Computed properties of SbAlP2 (Cm)

SbAlP2 was built from InAlP2 (Cm; itself made from InP by substitution) by replacing In by Sb.

How was it computed?
We optimised the atoms and lattice with plane-wave PBEsol in VASP, keeping the symmetry. For comparison we relaxed it with the machine-learned potential PET-MAD-S 1.6.

Computing times, on virtual CPUs of a shared server
Method | k-points | One run
PBEsol (VASP) | 6×4×6 | 5 min on 1 CPU
mBJ (VASP) | 6×4×6 | 19 min on 2 CPUs
PET-MAD-S 1.6 | n/a | 1.5 s on 1 CPU
One run is the wall time to compute the 8-atom cell from scratch, at fixed geometry with those k-points, plus any analysis of its bands, orbitals and charges, which differs between methods.

The cell's proportions changed by 31% as it relaxed. A machine-learned potential finds that this structure, once disturbed, distorts and gains at least 25 meV per atom. The formation energy's elemental references include orthorhombic P.

Where are the atoms?
The crystal is monoclinic (Cm). Its primitive cell in JSON:
{"lattice_angstrom": [[0.0, 3.8552, 0.0], [-3.8874, 0.0, 7.334], [7.266, -1.9276, -0.889]], "species": ["Al", "Al", "P", "P", "P", "P", "Sb", "Sb"], "fractional": [[0.2495, 0.8945, 0.499], [0.9875, 0.3266, 0.9751], [0.0472, 0.6675, 0.0945], [0.7939, 0.0851, 0.5877], [0.5536, 0.2634, 0.1071], [0.3189, 0.6936, 0.6378], [0.7641, 0.4473, 0.5281], [0.5353, 0.872, 0.0707]]}

Al has 4 P at 2.34 to 2.44 Å; Sb has 3 P at 2.54 to 2.64 Å.

What does the calculation predict?
Property | PBEsol | PET-MAD-S 1.6
Formation energy (eV/atom) | −0.062 | −0.171
Volume per atom (Å³) | 24.01 | 24.91
Highest TO phonon at Γ (cm⁻¹) | 430 | 457

It has no band gap in PBEsol.

What is known of its stability?
At 0 K, PET-MAD-S 1.6 finds it unstable against strain.